NaAcSeTe (R3m)

This crystal was derived from KAcSeTe (R3m) by replacing K by Na.

Method
Our DFT code relaxed the cell in r2SCAN, with our DFT code's soft PAW datasets, plane waves to 590 eV, Gaussian smearing of 0.02 eV. That geometry also served for the hybrid HSE06 (VASP). A copy was also relaxed with PBEsol (our DFT code) and the machine-learned potential PET-OMat-S.

Computing times, on virtual CPUs of a shared AMD EPYC server
Method | k-points | One run
r2SCAN (our DFT code) | 8×8×8 | 94 s on 1 CPU
PBEsol (our DFT code) | 8×8×8 | 85 s on 1 CPU
r2SCAN+D3(BJ) (our DFT code) | 8×8×8 | 54 s on 1 CPU
HSE03 (our DFT code) | 4×4×4 | 48 s on 2 CPUs
HSE06 (VASP) | 4×4×4 | not given
PET-OMat-S | n/a | under 1 s on 1 CPU
One run is the wall time to compute the 4-atom cell from scratch, at fixed geometry with those k-points, plus any analysis of its bands, orbitals and charges, which differs between methods.

Spin-orbit coupling is left out of the properties listed below, though the crystal holds Ac and Te.

Structure
The crystal is trigonal, R3m (No. 160, hexagonal axes), with a = 4.642 Å, c = 21.740 Å. Its sites are Na 3a (0, 0, 0.9989); Se 3a (0, 0, 0.7502); Te 3a (0, 0, 0.2484); Ac 3a (0, 0, 0.4905). Na has 3 Se at 3.25 and 3 Te at 3.24 Å; Ac has 3 Se at 3.12 and 3 Te at 3.33 Å.

Stability
At 0 K, r2SCAN finds no imaginary vibration at the zone centre.

Properties
Property | Method and value
Band gap (eV) | r2SCAN gives 2.36, HSE06 gives 2.68, PBEsol gives 1.85
Formation energy (eV/atom) | r2SCAN gives −1.833, PBEsol gives −1.520, PET-OMat-S gives −1.559
Volume per atom (Å³) | r2SCAN gives 33.81, PBEsol gives 32.52, PET-OMat-S gives 34.16
Mean static permittivity | r2SCAN gives 13.3, PBEsol gives 14.3
Bulk modulus (GPa) | PBEsol gives 29, PET-OMat-S gives 26
Harmonic-mean electron mass (m_e) | r2SCAN gives 0.503
Harmonic-mean hole mass (m_e) | r2SCAN gives 0.76
Long-wavelength refractive index | r2SCAN gives 2.33, PBEsol gives 2.53

In r2SCAN the gap is indirect; the valence edge is mainly Te p; the conduction edge is mainly Ac d.